Crystal record: Hf3S2SeTe3 (Cm)

The starting structure is that of HfS2 (P-3m1), with 1/2 of the S replaced by Te and 1/6 of the S replaced by Se in one ordered arrangement.

Method
r2SCAN+D3(BJ): meta-GGA DFT (our DFT code), gave the structure
rVV10: plane-wave DFT (our DFT code), relaxed for itself

Computing times, on virtual CPUs of a shared AMD EPYC server
Method | k-points | One run
r2SCAN+D3(BJ) (our DFT code) | 8×8×4 | 2.7 min on 2 CPUs
r2SCAN+D3(BJ) (VASP) | 8×8×4 | not given
rVV10 (our DFT code) | 8×8×4 | 3.1 min on 1 CPU
TM (VASP) | 8×8×4 | not given
r2SCAN+D3(BJ)-ATM (our DFT code) | 8×8×4 | 2.8 min on 1 CPU
HSE06+D3(BJ) (our DFT code) | 8×8×4 | 2 min on 12 CPUs
One run is the wall time to compute the 9-atom cell from scratch, at fixed geometry with those k-points, plus any analysis of its bands, orbitals and charges, which differs between methods.

The formation energy's elemental references include the S8 molecule. The density of states is a broadened average over interpolated bands, and can be 20% or more from the value at the Fermi level itself.

Structure
The crystal is monoclinic, Cm (No. 8), with a = 14.917 Å, b = 3.815 Å, c = 9.150 Å, β = 107.4°. Its sites are S 2a (0.0395, 0, 0.297), 2a (0.3780, 0, 0.970); Se 2a (0.6278, 0, 0.027); Te 2a (0.3060, 0, 0.351), 2a (0.9760, 0, 0.685), 2a (0.6862, 0, 0.654); Hf 2a (0.9970, 0, 0.009), 2a (0.6569, 0, 0.326), 2a (0.3326, 0, 0.680).

Properties
Property | r2SCAN+D3(BJ) | rVV10
Formation energy (eV/atom) | −1.360 | −1.138
Volume per atom (Å³) | 27.61 | 28.09
Density of states at E_F (states/eV per atom) | 0.09 | 0.17

It has no band gap in r2SCAN+D3(BJ), and the states at the Fermi level are mainly Hf d and Te p.